Relaxed structures: TiNbMo2N4

One point defect at a time was put into TiNbMo2N4: Nb vacancy; Mo vacancy; Nb-on-Mo antisite. The perfect cell has 32 atoms. Its lattice was held, and the atoms relaxed.

TiNbMo2N4 (P-6m2), relaxed in PBEsol:
{"group": "P-6m2", "cell": {"a": 2.858, "c": 11.233}, "sites": [["Mo", "2g", 0, 0, 0.2546], ["N", "2h", "1/3", "2/3", 0.1265], ["N", "2i", "2/3", "1/3", 0.379], ["Nb", "1a", 0, 0, 0], ["Ti", "1b", 0, 0, 0.5]]}

A neutral Nb vacancy in TiNbMo2N4 (P-6m2), 32-atom cell, relaxed in PBEsol:
{"group": "C2", "cell": {"a": 5.715, "b": 9.899, "c": 11.233, "beta": 90.0}, "sites": [["Mo", "4c", 0.0007, 0.0022, 0.7426], ["Mo", "4c", 0.0008, 0.492, 0.2456], ["Mo", "4c", 0.2369, 0.2521, 0.7543], ["Mo", "4c", 0.2372, 0.2525, 0.2457], ["N", "4c", 0, 0.3331, 0.6207], ["N", "4c", 0.0001, 0.8292, 0.3665], ["N", "4c", 0.0002, 0.1653, 0.1199], ["N", "4c", 0.0002, 0.666, 0.1242], ["N", "4c", 0.2431, 0.5853, 0.6325], ["N", "4c", 0.2432, 0.5853, 0.3679], ["N", "4c", 0.2488, 0.9164, 0.8796], ["N", "4c", 0.2493, 0.9164, 0.1206], ["Nb", "2b", 0, 0.5055, 0.5], ["Nb", "4c", 0.2408, 0.7475, 0.5], ["Ti", "2a", 0, 0.5008, 0], ["Ti", "2a", 0, 0.9993, 0], ["Ti", "4c", 0.247, 0.7491, 0.0001]]}

A neutral Mo vacancy in TiNbMo2N4 (P-6m2), 32-atom cell, relaxed in PBEsol:
{"group": "P3m1", "cell": {"a": 5.715, "c": 11.233}, "sites": [["Mo", "1a", 0, 0, 0.7448], ["Mo", "3d", 0.0252, 0.5126, 0.255], ["Mo", "3d", 0.5046, 0.0092, 0.745], ["N", "1b", "1/3", "2/3", 0.3849], ["N", "1b", "1/3", "2/3", 0.6246], ["N", "1c", "2/3", "1/3", 0.1325], ["N", "1c", "2/3", "1/3", 0.8741], ["N", "3d", 0.1664, 0.3327, 0.8742], ["N", "3d", 0.1708, 0.3417, 0.1283], ["N", "3d", 0.3304, 0.1652, 0.6181], ["N", "3d", 0.3489, 0.1745, 0.3763], ["Nb", "1a", 0, 0, 0.0082], ["Nb", "3d", 0.0006, 0.5003, 0.0022], ["Ti", "1a", 0, 0, 0.483], ["Ti", "3d", 0.5031, 0.0062, 0.4986]]}

A neutral Nb-on-Mo antisite in TiNbMo2N4 (P-6m2), 32-atom cell, relaxed in PBEsol:
{"group": "P3m1", "cell": {"a": 5.715, "c": 11.233}, "sites": [["Mo", "1a", 0, 0, 0.7454], ["Mo", "3d", 0.0002, 0.5001, 0.7454], ["Mo", "3d", 0.0015, 0.5008, 0.2546], ["N", "1b", "1/3", "2/3", 0.3798], ["N", "1b", "1/3", "2/3", 0.6213], ["N", "1c", "2/3", "1/3", 0.1266], ["N", "1c", "2/3", "1/3", 0.8729], ["N", "3d", 0.1668, 0.3335, 0.873], ["N", "3d", 0.1675, 0.335, 0.1254], ["N", "3d", 0.3337, 0.1668, 0.6212], ["N", "3d", 0.3363, 0.1682, 0.3803], ["Nb", "1a", 0, 0, 0.2551], ["Nb", "1a", 0, 0, 0.9995], ["Nb", "3d", 0.0005, 0.5002, 0.9994], ["Ti", "1a", 0, 0, 0.5014], ["Ti", "3d", 0.5004, 0.0009, 0.5002]]}
